Relaxed structures: NbMoSe3Te

Biaxial strain was applied to NbMoSe3Te in the (0001) plane. Positive strain is tensile. Indices refer to the conventional cell of the ordered crystal (P3m1). The atoms and the rest of the lattice relaxed, so that the only stress is the imposed one.

NbMoSe3Te (P3m1), -1.6% biaxial strain in the (0001) plane, relaxed in PBE+D3(BJ) (VASP):
{"group": "P3m1", "cell": {"a": 3.338, "c": 13.042}, "sites": [["Mo", "1b", "1/3", "2/3", 0.2559], ["Nb", "1c", "2/3", "1/3", 0.7361], ["Se", "1b", "1/3", "2/3", 0.6067], ["Se", "1c", "2/3", "1/3", 0.1289], ["Se", "1c", "2/3", "1/3", 0.3826], ["Te", "1b", "1/3", "2/3", 0.8898]]}

NbMoSe3Te (P3m1), -0.8% biaxial strain in the (0001) plane, relaxed in PBE+D3(BJ) (VASP):
{"group": "P3m1", "cell": {"a": 3.365, "c": 12.989}, "sites": [["Mo", "1b", "1/3", "2/3", 0.2557], ["Nb", "1c", "2/3", "1/3", 0.7364], ["Se", "1b", "1/3", "2/3", 0.6075], ["Se", "1c", "2/3", "1/3", 0.1289], ["Se", "1c", "2/3", "1/3", 0.3822], ["Te", "1b", "1/3", "2/3", 0.8892]]}

NbMoSe3Te (P3m1), +0.8% biaxial strain in the (0001) plane, relaxed in PBE+D3(BJ) (VASP):
{"group": "P3m1", "cell": {"a": 3.42, "c": 12.899}, "sites": [["Mo", "1b", "1/3", "2/3", 0.2552], ["Nb", "1c", "2/3", "1/3", 0.7369], ["Se", "1b", "1/3", "2/3", 0.609], ["Se", "1c", "2/3", "1/3", 0.1289], ["Se", "1c", "2/3", "1/3", 0.3812], ["Te", "1b", "1/3", "2/3", 0.8887]]}

NbMoSe3Te (P3m1), +1.6% biaxial strain in the (0001) plane, relaxed in PBE+D3(BJ) (VASP):
{"group": "P3m1", "cell": {"a": 3.447, "c": 12.854}, "sites": [["Mo", "1b", "1/3", "2/3", 0.255], ["Nb", "1c", "2/3", "1/3", 0.7371], ["Se", "1b", "1/3", "2/3", 0.6096], ["Se", "1c", "2/3", "1/3", 0.129], ["Se", "1c", "2/3", "1/3", 0.3808], ["Te", "1b", "1/3", "2/3", 0.8885]]}

NbMoSe3Te (P3m1), +1.6% biaxial strain in the (0001) plane, other dimensions held, relaxed in PBE+D3(BJ) (VASP):
{"group": "P3m1", "cell": {"a": 3.447, "c": 12.942}, "sites": [["Mo", "1b", "1/3", "2/3", 0.2551], ["Nb", "1c", "2/3", "1/3", 0.737], ["Se", "1b", "1/3", "2/3", 0.6103], ["Se", "1c", "2/3", "1/3", 0.1298], ["Se", "1c", "2/3", "1/3", 0.3802], ["Te", "1b", "1/3", "2/3", 0.8876]]}
